Relaxed structures: ZnSn2O5

Films of ZnSn2O5 with (001) faces were cut to different thicknesses. Each has the bulk's composition, and bare surfaces. Indices refer to the conventional cell of the ordered crystal (Cmcm). The in-plane lattice was held at the bulk's, and all atoms relaxed.

ZnSn2O5 (Cmcm), relaxed in PBE (Quantum ESPRESSO):
{"group": "Cmcm", "cell": {"a": 3.99, "b": 10.492, "c": 10.416}, "sites": [["O", "4c", 0, 0.2245, 0.25], ["O", "8f", 0, 0.0511, 0.6133], ["O", "8f", 0, 0.3062, 0.5608], ["Sn", "8f", 0, 0.1364, 0.0669], ["Zn", "4c", 0, 0.1818, 0.75]]}

The (001) surface of ZnSn2O5 (Cmcm), 5.2 Å film, relaxed in PBE (Quantum ESPRESSO):
8
Lattice="5.6124 -0.0011 0 -1.4174 3.7295 0 0 0 16.9396" pbc="T T F"
O 1.089 2.548 6.521
Sn 1.264 0.48 6.777
O 3.669 3.528 6.867
O 2.379 0.904 8.47
Zn 2.638 3.137 8.47
O 3.669 3.528 10.073
Sn 1.264 0.48 10.163
O 1.089 2.548 10.419

The (001) surface of ZnSn2O5 (Cmcm), 10.4 Å film, relaxed in PBE (Quantum ESPRESSO):
16
Lattice="5.6124 -0.0011 0 -1.4174 3.7295 0 0 0 22.1513" pbc="T T F"
O 3.552 3.484 6.69
O 0.976 2.505 6.805
Sn 1.112 0.423 7.004
Zn 2.472 3.074 8.251
O 2.286 0.869 8.609
O 3.748 3.559 9.801
Sn 1.354 0.515 10.495
O 1.134 2.565 10.533
O 3.061 1.163 11.618
Sn 2.841 3.214 11.656
O 0.447 0.17 12.35
O 1.909 2.86 13.542
Zn 1.723 0.655 13.901
Sn 3.083 3.306 15.148
O 3.219 1.223 15.347
O 0.643 0.244 15.461

The (001) surface of ZnSn2O5 (Cmcm), 15.6 Å film, relaxed in PBE (Quantum ESPRESSO):
24
Lattice="5.6124 -0.0011 0 -1.4174 3.7295 0 0 0 27.363" pbc="T T F"
O 3.609 3.506 6.695
O 1.045 2.531 6.781
Sn 1.176 0.447 6.967
Zn 2.534 3.097 8.269
O 2.322 0.883 8.595
O 3.741 3.556 9.828
Sn 1.373 0.522 10.45
O 1.186 2.585 10.547
O 3.043 1.156 11.728
Sn 2.869 3.225 11.749
O 0.496 0.189 12.274
Zn 1.818 0.691 13.682
O 2.013 2.899 13.682
O 0.496 0.189 15.089
O 3.043 1.156 15.635
Sn 2.869 3.225 15.614
O 1.186 2.585 16.816
Sn 1.373 0.522 16.913
O 3.741 3.556 17.535
O 2.322 0.883 18.768
Zn 2.534 3.097 19.094
Sn 1.176 0.447 20.396
O 1.045 2.531 20.582
O 3.609 3.506 20.668
